Relaxed structures: Ti3AlC

In Ti3AlC, one C atom in 7 was replaced by B, N or P. All runs used one cell of 35 atoms, in which the atoms and the lattice relaxed.

B substituting for C in Ti3AlC (R-3m), 1 in 7, relaxed in r2SCAN:
{"group": "R-3", "cell": {"a": 15.64, "c": 7.236}, "sites": [["Al", "3a", 0, 0, 0], ["Al", "18f", 0.0475, 0.2372, 0.6658], ["B", "3b", 0, 0, 0.5], ["C", "18f", 0.0481, 0.2392, 0.1647], ["Ti", "9e", 0, 0.5, 0], ["Ti", "18f", 0.0239, 0.6195, 0.3347], ["Ti", "18f", 0.0242, 0.1209, 0.3303], ["Ti", "18f", 0.0716, 0.8566, 0.9999]]}

B substituting for C in Ti3AlC (R-3m), 1 in 7, relaxed in PBEsol:
{"group": "R-3", "cell": {"a": 15.541, "c": 7.191}, "sites": [["Al", "3a", 0, 0, 0], ["Al", "18f", 0.0475, 0.2372, 0.6658], ["B", "3b", 0, 0, 0.5], ["C", "18f", 0.0482, 0.2393, 0.1646], ["Ti", "9e", 0, 0.5, 0], ["Ti", "18f", 0.0239, 0.6196, 0.3348], ["Ti", "18f", 0.0242, 0.121, 0.33], ["Ti", "18f", 0.0715, 0.8565, 0.9999]]}

N substituting for C in Ti3AlC (R-3m), 1 in 7, relaxed in r2SCAN:
{"group": "R-3", "cell": {"a": 15.561, "c": 7.203}, "sites": [["Al", "3a", 0, 0, 0], ["Al", "18f", 0.0477, 0.2384, 0.667], ["C", "18f", 0.0473, 0.2374, 0.1678], ["N", "3b", 0, 0, 0.5], ["Ti", "9e", 0, 0.5, 0], ["Ti", "18f", 0.0236, 0.1182, 0.3346], ["Ti", "18f", 0.0237, 0.6188, 0.3326], ["Ti", "18f", 0.0714, 0.8574, 0]]}

N substituting for C in Ti3AlC (R-3m), 1 in 7, relaxed in PBEsol:
{"group": "R-3", "cell": {"a": 15.462, "c": 7.158}, "sites": [["Al", "3a", 0, 0, 0], ["Al", "18f", 0.0477, 0.2385, 0.667], ["C", "18f", 0.0473, 0.2374, 0.1678], ["N", "3b", 0, 0, 0.5], ["Ti", "9e", 0, 0.5, 0], ["Ti", "18f", 0.0236, 0.1182, 0.3348], ["Ti", "18f", 0.0237, 0.6188, 0.3325], ["Ti", "18f", 0.0714, 0.8574, 0]]}

P substituting for C in Ti3AlC (R-3m), 1 in 7, relaxed in r2SCAN:
{"group": "R-3", "cell": {"a": 15.767, "c": 7.301}, "sites": [["Al", "3a", 0, 0, 0], ["Al", "18f", 0.0475, 0.2369, 0.6649], ["C", "18f", 0.0501, 0.2432, 0.1577], ["P", "3b", 0, 0, 0.5], ["Ti", "9e", 0, 0.5, 0], ["Ti", "18f", 0.0246, 0.621, 0.3395], ["Ti", "18f", 0.0257, 0.1279, 0.3207], ["Ti", "18f", 0.0714, 0.8549, 0]]}

P substituting for C in Ti3AlC (R-3m), 1 in 7, relaxed in PBEsol:
{"group": "R-3", "cell": {"a": 15.666, "c": 7.255}, "sites": [["Al", "3a", 0, 0, 0], ["Al", "18f", 0.0475, 0.2368, 0.6648], ["C", "18f", 0.0502, 0.2433, 0.1575], ["P", "3b", 0, 0, 0.5], ["Ti", "9e", 0, 0.5, 0], ["Ti", "18f", 0.0247, 0.6211, 0.3399], ["Ti", "18f", 0.0258, 0.128, 0.3203], ["Ti", "18f", 0.0714, 0.8548, 0]]}
